Mg10N4SeS3 (P1)

This crystal was modelled from Ca5N2Se2 (C2/m) by replacing 75% of the Se by S in an ordered pattern, then replacing Ca by Mg.

The geometry is from HSE06 (our DFT code, 420 eV cutoff). Single-point runs followed with G0W0@r2SCAN (VASP). Values from r2SCAN (our DFT code) follow a separate relaxation.

Computing times, on virtual CPUs of a shared AMD EPYC server
Method | k-points | One run
HSE06 (our DFT code) | 2×2×2 | 69 s on 1 CPU
r2SCAN (our DFT code) | 3×3×3 | 91 s on 1 CPU
TM (VASP) | 3×3×3 | not given
SCAN (VASP) | 3×3×3 | not given
HSE12s+SOC (our DFT code) | 3×3×3 | 3.7 min on 12 CPUs
G0W0@r2SCAN (VASP) | 2×2×2 | not given
One run is the wall time to compute the 18-atom cell from scratch, at fixed geometry with those k-points, plus any analysis of its bands, orbitals and charges, which differs between methods. Semilocal runs correct the energies, forces and stresses of HSE06 (our DFT code) and HSE12s+SOC (our DFT code) for a coarse k-mesh, and a single run's time leaves them out.

The G0W0@r2SCAN gap is rough, as its basis and k-mesh aren't fully converged. The formation energy's elemental references include the S8 molecule. The HSE06 k-mesh is coarse, which can put its gap about 0.1 eV off.

The crystal is triclinic (P1). Its primitive cell in extended XYZ format, in Å:
18
Lattice="6.0236 -1.9918 0.1293 2.2361 1.9921 5.7004 -3.7887 -3.9868 5.5725" pbc="T T T"
N 5.799 -2 2.472
N 2.018 -1.985 8.038
N -1.371 -1.982 8.934
N 2.438 -2.006 3.378
Mg 4.446 -3.959 11.354
Mg 2.217 -2.019 5.676
Mg 4.659 -2.063 4.203
Mg 0.853 -1.925 9.738
Mg -0.17 -1.993 7.227
Mg 3.686 -1.993 1.709
Mg 1.801 -0.007 3.501
Mg 4.002 -1.987 9.18
Mg 2.639 -3.989 7.907
Mg 0.416 -1.99 2.183
S 0.567 -3.969 5.767
S 0.569 -0.019 5.762
S 3.922 -3.995 5.665
Se 3.982 0.009 5.626

Property | Method and value
Band gap (eV) | HSE06 gives 2.34, G0W0@r2SCAN gives 2.63, r2SCAN gives 1.93
Formation energy (eV/atom) | HSE06 gives −0.987, r2SCAN gives −1.100
Volume per atom (Å³) | HSE06 gives 15.08, r2SCAN gives 15.14
Bulk modulus (GPa) | HSE06 gives 90, r2SCAN gives 89

In HSE06 the gap is direct.

At 0 K, PBEsol in our DFT code finds no imaginary vibration at the zone centre.